Relaxed structures: VZrCN

Films of VZrCN with (11-20) faces were cut to different thicknesses. Each has the bulk's composition, and bare surfaces. Indices refer to the conventional cell of the ordered crystal (R-3m). The in-plane lattice was held at the bulk's, and all atoms relaxed.

The (11-20) surface of VZrCN (R-3m), 4.6 Å film, relaxed in r2SCAN:
24
Lattice="10.2914 0.0034 0 -0.9437 5.3095 0 0 0 16.0919" pbc="T T F"
N 5.146 0.002 6.491
C 2.091 1.127 6.506
Zr 6.126 2.044 6.485
Zr 3.221 3.269 6.485
C 7.256 4.186 6.506
N -0.472 2.655 6.655
V 9.035 0.889 6.879
V 0.313 4.424 6.879
N 0 0 8.046
Zr 3.693 0.568 8.046
C 7.517 1.54 8.046
V 1.051 1.816 8.046
N 4.674 2.656 8.046
V 8.296 3.497 8.046
C 1.831 3.773 8.046
Zr 5.655 4.745 8.046
V 9.035 0.889 9.213
V 0.313 4.424 9.213
N -0.472 2.655 9.437
N 5.146 0.002 9.601
C 2.091 1.127 9.586
Zr 6.126 2.044 9.607
Zr 3.221 3.269 9.607
C 7.256 4.186 9.586

The (11-20) surface of VZrCN (R-3m), 4.6 Å film, relaxed in PBEsol:
24
Lattice="10.2013 0 0 -0.9371 5.2726 0 0 0 16.0919" pbc="T T F"
N 5.101 0 6.496
C 2.057 1.106 6.497
Zr 6.078 2.001 6.503
Zr 3.186 3.272 6.503
C 7.207 4.167 6.497
N -0.469 2.636 6.651
V 8.961 0.846 6.852
V 0.303 4.426 6.852
N 0 0 8.046
Zr 3.651 0.582 8.046
C 7.489 1.495 8.046
V 1.014 1.825 8.046
N 4.632 2.636 8.046
V 8.25 3.447 8.046
C 1.775 3.778 8.046
Zr 5.613 4.69 8.046
V 8.961 0.846 9.24
V 0.303 4.426 9.24
N -0.469 2.636 9.441
N 5.101 0 9.596
C 2.057 1.106 9.595
Zr 6.078 2.001 9.589
Zr 3.186 3.272 9.589
C 7.207 4.167 9.595

The (11-20) surface of VZrCN (R-3m), 6.2 Å film, relaxed in r2SCAN:
32
Lattice="10.2914 0.0034 0 -0.9437 5.3095 0 0 0 17.6378" pbc="T T F"
N 5.146 0.002 6.447
Zr 6.132 1.954 6.438
Zr 3.216 3.359 6.438
C 2.056 1.143 6.519
C 7.292 4.17 6.519
N -0.472 2.655 6.701
V 9.043 0.758 6.922
V 0.305 4.555 6.922
V 0.957 1.965 7.861
N 4.674 2.656 7.863
V 8.391 3.348 7.861
Zr 3.668 0.623 7.97
C 7.603 1.424 7.99
C 1.745 3.889 7.99
Zr 5.68 4.69 7.97
N 0 0 8.094
N -0.472 2.655 9.544
C 2.217 1.234 9.647
C 7.131 4.079 9.647
Zr 6.152 2.036 9.668
Zr 3.196 3.277 9.668
N 5.146 0.002 9.775
V 8.863 0.693 9.777
V 0.485 4.62 9.777
V 0.777 1.9 10.716
V 8.571 3.413 10.716
N 0 0 10.937
C 7.763 1.515 11.119
C 1.584 3.798 11.119
Zr 3.687 0.704 11.199
N 4.674 2.656 11.191
Zr 5.66 4.609 11.199

The (11-20) surface of VZrCN (R-3m), 6.2 Å film, relaxed in PBEsol:
32
Lattice="10.2013 0 0 -0.9371 5.2726 0 0 0 17.6378" pbc="T T F"
N 5.101 0 6.447
C 2.031 1.13 6.53
Zr 6.097 1.948 6.464
Zr 3.167 3.324 6.464
C 7.233 4.142 6.53
N -0.469 2.636 6.704
V 8.971 0.747 6.929
V 0.293 4.525 6.929
V 0.94 1.948 7.909
N 4.632 2.636 7.871
V 8.325 3.325 7.909
Zr 3.643 0.619 7.977
C 7.541 1.41 8.008
C 1.724 3.863 8.008
Zr 5.622 4.654 7.977
N 0 0 8.122
N -0.469 2.636 9.516
C 2.192 1.227 9.629
C 7.072 4.046 9.629
V 8.793 0.689 9.729
Zr 6.09 2.018 9.661
Zr 3.174 3.255 9.661
V 0.471 4.584 9.729
N 5.101 0 9.767
V 0.762 1.889 10.709
V 8.503 3.384 10.709
N 0 0 10.933
C 7.701 1.506 11.108
C 1.563 3.767 11.108
Zr 3.636 0.688 11.174
N 4.632 2.636 11.191
Zr 5.629 4.585 11.174

The (11-20) surface of VZrCN (R-3m), 7.7 Å film, relaxed in r2SCAN:
40
Lattice="10.2914 0.0034 0 -0.9437 5.3095 0 0 0 19.1838" pbc="T T F"
N 5.146 0.002 6.439
Zr 6.198 2.005 6.426
Zr 3.15 3.308 6.426
C 2.065 1.231 6.517
C 7.283 4.082 6.517
N -0.472 2.655 6.695
V 9.095 0.865 6.914
V 0.252 4.448 6.914
Zr 3.667 0.602 7.917
V 0.986 1.898 7.927
N 4.674 2.656 7.862
V 8.362 3.415 7.927
Zr 5.681 4.711 7.917
C 7.625 1.448 7.995
C 1.723 3.865 7.995
N 0 0 8.145
N 5.146 0.002 9.592
V 8.973 0.833 9.592
C 2.185 1.216 9.592
Zr 6.179 2.07 9.592
N -0.472 2.655 9.592
Zr 3.169 3.243 9.592
C 7.163 4.096 9.592
V 0.375 4.48 9.592
N 0 0 11.039
C 7.625 1.448 11.189
C 1.723 3.865 11.189
Zr 3.667 0.602 11.267
V 0.986 1.898 11.257
N 4.674 2.656 11.321
V 8.362 3.415 11.257
Zr 5.681 4.711 11.267
V 9.095 0.865 12.269
V 0.252 4.448 12.269
N -0.472 2.655 12.489
N 5.146 0.002 12.745
C 2.065 1.231 12.667
C 7.283 4.082 12.667
Zr 6.198 2.005 12.758
Zr 3.15 3.308 12.758

The (11-20) surface of VZrCN (R-3m), 7.7 Å film, relaxed in PBEsol:
40
Lattice="10.2013 0 0 -0.9371 5.2726 0 0 0 19.1838" pbc="T T F"
N 5.101 0 6.437
C 2.023 1.184 6.533
Zr 6.14 1.987 6.456
Zr 3.124 3.285 6.456
C 7.241 4.088 6.533
N -0.469 2.636 6.701
V 9.016 0.835 6.93
V 0.249 4.437 6.93
Zr 3.636 0.597 7.931
N 4.632 2.636 7.877
Zr 5.628 4.675 7.931
C 7.56 1.432 8.017
V 0.964 1.892 7.965
V 8.3 3.38 7.965
C 1.704 3.841 8.017
N 0 0 8.17
N 5.101 0 9.592
V 8.881 0.802 9.592
C 2.156 1.207 9.592
Zr 6.106 2.05 9.592
N -0.469 2.636 9.592
Zr 3.159 3.223 9.592
C 7.108 4.066 9.592
V 0.383 4.471 9.592
N 0 0 11.014
C 7.56 1.432 11.167
V 0.964 1.892 11.219
V 8.3 3.38 11.219
C 1.704 3.841 11.167
Zr 3.636 0.597 11.252
N 4.632 2.636 11.307
Zr 5.628 4.675 11.252
V 9.016 0.835 12.254
V 0.249 4.437 12.254
N -0.469 2.636 12.483
N 5.101 0 12.746
C 2.023 1.184 12.65
Zr 6.14 1.987 12.728
Zr 3.124 3.285 12.728
C 7.241 4.088 12.65
